Relaxed structures: MnZn3

In MnZn3, every Mn atom was replaced by Ti or Nb. Each began in the structure of MnZn3, and the atoms and the lattice relaxed within its symmetry.

MnZn3 (Pm-3m), spin-polarized, not the ground state, relaxed in LAK (VASP) (doubtful):
{"group": "Pm-3m", "cell": {"a": 3.888}, "sites": [["Mn", "1a", 0, 0, 0], ["Zn", "3c", 0, 0.5, 0.5]]}

NbZn3 (Pm-3m), relaxed in PBE (VASP):
{"group": "Pm-3m", "cell": {"a": 3.945}, "sites": [["Nb", "1a", 0, 0, 0], ["Zn", "3c", 0, 0.5, 0.5]]}

NbZn3 (Pm-3m), relaxed in LAK (VASP):
{"group": "Pm-3m", "cell": {"a": 3.98}, "sites": [["Nb", "1a", 0, 0, 0], ["Zn", "3c", 0, 0.5, 0.5]]}

NbZn3 (Pm-3m), held on the lattice of MnZn3, relaxed in PBEsol (GPAW):
{"group": "Pm-3m", "cell": {"a": 3.729}, "sites": [["Nb", "1a", 0, 0, 0], ["Zn", "3c", 0, 0.5, 0.5]]}

NbZn3 (Pm-3m), held on the lattice of MnZn3, relaxed in PBE (VASP):
{"group": "Pm-3m", "cell": {"a": 3.817}, "sites": [["Nb", "1a", 0, 0, 0], ["Zn", "3c", 0, 0.5, 0.5]]}

NbZn3 (Pm-3m), held on the lattice of MnZn3, relaxed in LAK (VASP):
{"group": "Pm-3m", "cell": {"a": 3.888}, "sites": [["Nb", "1a", 0, 0, 0], ["Zn", "3c", 0, 0.5, 0.5]]}
